Relaxed structures: Fe2PtNi

One point defect at a time was put into Fe2PtNi: Fe vacancy; Ni vacancy; Pt vacancy. The perfect cell has 32 atoms. Its lattice was held, and the atoms relaxed.

Fe2PtNi (I4/mmm), spin-polarized, relaxed in r2SCAN:
{"group": "I4/mmm", "cell": {"a": 3.689, "c": 7.4}, "sites": [["Fe", "4d", 0, 0.5, 0.25], ["Ni", "2a", 0, 0, 0], ["Pt", "2b", 0, 0, 0.5]]}

A neutral Fe vacancy in Fe2PtNi (I4/mmm), 32-atom cell, spin-polarized, relaxed in r2SCAN:
{"group": "P-4m2", "cell": {"a": 7.378, "c": 7.4}, "sites": [["Fe", "1a", 0, 0, 0], ["Fe", "1b", 0.5, 0.5, 0], ["Fe", "1c", 0.5, 0.5, 0.5], ["Fe", "2g", 0, 0.5, 0.5009], ["Fe", "2g", 0, 0.5, 0.9974], ["Fe", "4h", 0.2568, 0.2568, 0], ["Fe", "4i", 0.2337, 0.2337, 0.5], ["Ni", "4j", 0, 0.251, 0.2437], ["Ni", "4k", 0.2504, 0.5, 0.7411], ["Pt", "4j", 0, 0.2466, 0.7527], ["Pt", "4k", 0.2506, 0.5, 0.2576]]}

A neutral Fe vacancy in Fe2PtNi (I4/mmm), 32-atom cell, spin-polarized, relaxed in PBEsol:
{"group": "P-4m2", "cell": {"a": 7.268, "c": 7.352}, "sites": [["Fe", "1a", 0, 0, 0], ["Fe", "1b", 0.5, 0.5, 0], ["Fe", "1c", 0.5, 0.5, 0.5], ["Fe", "2g", 0, 0.5, 0.4995], ["Fe", "2g", 0, 0.5, 0.9939], ["Fe", "4h", 0.2499, 0.2499, 0], ["Fe", "4i", 0.2477, 0.2477, 0.5], ["Ni", "4j", 0, 0.2514, 0.2472], ["Ni", "4k", 0.2495, 0.5, 0.7484], ["Pt", "4j", 0, 0.2447, 0.7454], ["Pt", "4k", 0.2505, 0.5, 0.2499]]}

A neutral Ni vacancy in Fe2PtNi (I4/mmm), 32-atom cell, spin-polarized, relaxed in r2SCAN:
{"group": "P4/mmm", "cell": {"a": 7.378, "c": 7.4}, "sites": [["Fe", "8s", 0, 0.2517, 0.2494], ["Fe", "8t", 0.2504, 0.5, 0.2499], ["Ni", "1c", 0.5, 0.5, 0], ["Ni", "2f", 0, 0.5, 0], ["Ni", "4k", 0.2501, 0.2501, 0.5], ["Pt", "1b", 0, 0, 0.5], ["Pt", "1d", 0.5, 0.5, 0.5], ["Pt", "2e", 0, 0.5, 0.5], ["Pt", "4j", 0.2468, 0.2468, 0]]}

A neutral Ni vacancy in Fe2PtNi (I4/mmm), 32-atom cell, spin-polarized, relaxed in PBEsol:
{"group": "P4/mmm", "cell": {"a": 7.268, "c": 7.352}, "sites": [["Fe", "8s", 0, 0.2511, 0.2498], ["Fe", "8t", 0.25, 0.5, 0.2495], ["Ni", "1c", 0.5, 0.5, 0], ["Ni", "2f", 0, 0.5, 0], ["Ni", "4k", 0.25, 0.25, 0.5], ["Pt", "1b", 0, 0, 0.5], ["Pt", "1d", 0.5, 0.5, 0.5], ["Pt", "2e", 0, 0.5, 0.5], ["Pt", "4j", 0.246, 0.246, 0]]}

A neutral Pt vacancy in Fe2PtNi (I4/mmm), 32-atom cell, spin-polarized, relaxed in r2SCAN:
{"group": "P4/mmm", "cell": {"a": 7.378, "c": 7.4}, "sites": [["Fe", "8s", 0, 0.2446, 0.2574], ["Fe", "8t", 0.2488, 0.5, 0.2488], ["Ni", "1a", 0, 0, 0], ["Ni", "1c", 0.5, 0.5, 0], ["Ni", "2f", 0, 0.5, 0], ["Ni", "4k", 0.2471, 0.2471, 0.5], ["Pt", "1d", 0.5, 0.5, 0.5], ["Pt", "2e", 0, 0.5, 0.5], ["Pt", "4j", 0.248, 0.248, 0]]}

A neutral Pt vacancy in Fe2PtNi (I4/mmm), 32-atom cell, spin-polarized, relaxed in PBEsol:
{"group": "P4/mmm", "cell": {"a": 7.268, "c": 7.352}, "sites": [["Fe", "8s", 0, 0.243, 0.2583], ["Fe", "8t", 0.2488, 0.5, 0.2489], ["Ni", "1a", 0, 0, 0], ["Ni", "1c", 0.5, 0.5, 0], ["Ni", "2f", 0, 0.5, 0], ["Ni", "4k", 0.247, 0.247, 0.5], ["Pt", "1d", 0.5, 0.5, 0.5], ["Pt", "2e", 0, 0.5, 0.5], ["Pt", "4j", 0.2478, 0.2478, 0]]}
